Relaxed structures: Ge2Si5C

Films of Ge2Si5C with (100) faces were cut to different thicknesses. Each has the bulk's composition, and bare surfaces. The in-plane lattice was held at the bulk's, and all atoms relaxed.

Ge2Si5C (I-4), relaxed in PBE (Quantum ESPRESSO):
{"group": "I-4", "cell": {"a": 5.262, "c": 10.374}, "sites": [["C", "2a", 0, 0, 0], ["Ge", "2b", 0, 0, 0.5], ["Ge", "2c", 0, 0.5, 0.25], ["Si", "2d", 0, 0.5, 0.75], ["Si", "8g", 0.2056, 0.2131, 0.8865]]}

The (100) surface of Ge2Si5C (I-4), 5.3 Å film, relaxed in PBE (Quantum ESPRESSO):
16
Lattice="10.3743 0 0 0 5.2619 0 0 0 17.8872" pbc="T T F"
Si 4.645 3.406 6.449
Si 6.017 0.316 6.998
Ge 9.74 3.154 7.45
C 5.339 2.047 7.805
Ge 2.971 4.626 7.908
Si 8.038 4.849 7.861
Si 3.935 1.348 8.85
Si 6 3.572 8.796
Si 9.122 1.283 9.038
Si 0.812 4.321 9.091
Si 2.851 3.044 10.026
Ge 8.158 3.266 9.979
C 0.151 0.584 10.083
Ge 4.553 4.739 10.437
Si 0.829 2.315 10.889
Si 9.832 4.487 11.438

The (100) surface of Ge2Si5C (I-4), 7.9 Å film, relaxed in PBE (Quantum ESPRESSO):
24
Lattice="10.3743 0 0 0 5.2619 0 0 0 20.5241" pbc="T T F"
Si 6.136 0.584 7.021
Si 4.5 4.044 7.077
Ge 10.055 2.837 7.423
Ge 2.431 5.261 7.382
C 5.278 2.342 7.717
Si 8.184 4.744 7.672
Si 3.871 1.442 8.732
Si 6.31 3.687 8.76
Si 9.277 1.026 9.08
Si 1.052 4.104 9.079
C 0.056 0 10.262
Ge 5.045 0 10.262
Si 2.464 2.631 10.262
Ge 7.926 2.631 10.262
Si 1.052 1.158 11.445
Si 9.277 4.236 11.445
Si 6.31 1.575 11.764
Si 3.871 3.82 11.792
C 5.278 2.92 12.807
Si 8.184 0.518 12.852
Ge 2.431 0.001 13.142
Ge 10.055 2.424 13.101
Si 4.5 1.217 13.447
Si 6.136 4.678 13.503

The (100) surface of Ge2Si5C (I-4), 10.5 Å film, relaxed in PBE (Quantum ESPRESSO):
32
Lattice="10.3743 0 0 0 5.2619 0 0 0 23.1609" pbc="T T F"
Si 6.143 0.606 7.082
Si 4.487 4.032 7.188
Ge 2.434 0.025 7.339
Ge 10.071 2.883 7.343
Si 8.188 4.779 7.666
C 5.324 2.332 7.758
Si 3.93 1.371 8.761
Si 6.381 3.676 8.8
Si 9.223 1.143 9.035
Si 1.009 4.157 9.055
C 10.345 0.077 10.241
Si 2.526 2.67 10.151
Ge 7.821 2.59 10.38
Ge 5.151 5.219 10.359
Si 1.157 1.164 11.277
Si 9.18 4.274 11.386
Si 3.993 3.619 11.775
Si 6.344 1.467 11.884
Ge 2.634 0.041 12.781
Ge 10.338 2.674 12.802
C 5.158 2.554 12.92
Si 7.713 5.223 13.01
Si 4.036 1.488 14.126
Si 6.196 3.736 14.105
Si 9.117 1.26 14.4
Si 1.194 4.217 14.361
C 0.137 0.299 15.403
Si 3.001 3.114 15.495
Ge 7.621 2.606 15.822
Ge 4.884 5.01 15.818
Si 9.674 3.861 15.973
Si 0.956 2.025 16.079

The (100) surface of Ge2Si5C (I-4), 13.2 Å film, relaxed in PBE (Quantum ESPRESSO):
40
Lattice="10.3743 0 0 0 5.2619 0 0 0 25.7978" pbc="T T F"
Si 6.164 0.611 7.097
Si 4.509 4.039 7.18
Ge 2.454 0.019 7.333
Ge 10.066 2.865 7.358
Si 8.203 4.771 7.671
C 5.334 2.344 7.765
Si 3.927 1.388 8.751
Si 6.386 3.692 8.817
Si 1.027 4.146 9.042
Si 9.242 1.112 9.06
Si 2.503 2.651 10.153
C 0.007 0.049 10.254
Ge 7.835 2.583 10.37
Ge 5.124 5.237 10.352
Si 1.17 1.143 11.321
Si 9.241 4.211 11.383
Si 3.92 3.683 11.755
Si 6.31 1.505 11.871
Ge 2.541 0 12.899
Si 7.79 0 12.899
Ge 0.027 2.631 12.899
C 5.099 2.631 12.899
Si 6.31 3.757 13.927
Si 3.92 1.579 14.043
Si 9.241 1.05 14.414
Si 1.17 4.119 14.477
Ge 5.124 0.025 15.445
Ge 7.835 2.678 15.428
C 0.007 5.213 15.544
Si 2.503 2.611 15.645
Si 9.242 4.15 16.738
Si 1.027 1.116 16.755
Si 6.386 1.57 16.981
Si 3.927 3.874 17.047
C 5.334 2.918 18.033
Si 8.203 0.491 18.126
Ge 10.066 2.397 18.439
Ge 2.454 5.243 18.465
Si 4.509 1.223 18.617
Si 6.164 4.651 18.701
